Relaxed structures: MoReS3Se

A uniaxial stress strained MoReS3Se along [010]. Positive strain is tensile. Indices refer to the conventional cell of the ordered crystal (Pmm2). The atoms and the rest of the lattice relaxed, so that the only stress is the imposed one.

MoReS3Se (Pmm2), -1.6% uniaxial strain along [010], relaxed in rev-vdW-DF2 (VASP):
{"group": "Pmm2", "cell": {"a": 3.168, "b": 12.299, "c": 5.54}, "sites": [["Mo", "1a", 0, 0, 0.8529], ["Mo", "1d", 0.5, 0.5, 0.6882], ["Re", "1b", 0, 0.5, 0.1504], ["Re", "1c", 0.5, 0, 0.3093], ["S", "2g", 0, 0.133, 0.1686], ["S", "2g", 0, 0.3681, 0.8366], ["S", "2h", 0.5, 0.3775, 0.3365], ["Se", "2h", 0.5, 0.1358, 0.6579]]}

MoReS3Se (Pmm2), -0.8% uniaxial strain along [010], relaxed in rev-vdW-DF2 (VASP):
{"group": "Pmm2", "cell": {"a": 3.164, "b": 12.399, "c": 5.535}, "sites": [["Mo", "1a", 0, 0, 0.8523], ["Mo", "1d", 0.5, 0.5, 0.689], ["Re", "1b", 0, 0.5, 0.1502], ["Re", "1c", 0.5, 0, 0.3091], ["S", "2g", 0, 0.1321, 0.1682], ["S", "2g", 0, 0.3688, 0.8369], ["S", "2h", 0.5, 0.3784, 0.3371], ["Se", "2h", 0.5, 0.135, 0.6575]]}

MoReS3Se (Pmm2), +0.8% uniaxial strain along [010], relaxed in rev-vdW-DF2 (VASP):
{"group": "Pmm2", "cell": {"a": 3.157, "b": 12.599, "c": 5.528}, "sites": [["Mo", "1a", 0, 0, 0.8519], ["Mo", "1d", 0.5, 0.5, 0.69], ["Re", "1b", 0, 0.5, 0.1501], ["Re", "1c", 0.5, 0, 0.3086], ["S", "2g", 0, 0.1304, 0.1675], ["S", "2g", 0, 0.3703, 0.8373], ["S", "2h", 0.5, 0.3801, 0.3378], ["Se", "2h", 0.5, 0.1333, 0.657]]}

MoReS3Se (Pmm2), +1.6% uniaxial strain along [010], relaxed in rev-vdW-DF2 (VASP):
{"group": "Pmm2", "cell": {"a": 3.154, "b": 12.699, "c": 5.526}, "sites": [["Mo", "1a", 0, 0, 0.8519], ["Mo", "1d", 0.5, 0.5, 0.6903], ["Re", "1b", 0, 0.5, 0.1501], ["Re", "1c", 0.5, 0, 0.3084], ["S", "2g", 0, 0.1296, 0.1673], ["S", "2g", 0, 0.3711, 0.8374], ["S", "2h", 0.5, 0.381, 0.3381], ["Se", "2h", 0.5, 0.1324, 0.6568]]}

MoReS3Se (Pmm2), +1.6% uniaxial strain along [010], other dimensions held, relaxed in rev-vdW-DF2 (VASP):
{"group": "Pmm2", "cell": {"a": 3.16, "b": 12.699, "c": 5.532}, "sites": [["Mo", "1a", 0, 0, 0.8522], ["Mo", "1d", 0.5, 0.5, 0.69], ["Re", "1b", 0, 0.5, 0.1502], ["Re", "1c", 0.5, 0, 0.3084], ["S", "2g", 0, 0.1295, 0.1676], ["S", "2g", 0, 0.3713, 0.8372], ["S", "2h", 0.5, 0.3811, 0.3379], ["Se", "2h", 0.5, 0.1323, 0.6569]]}
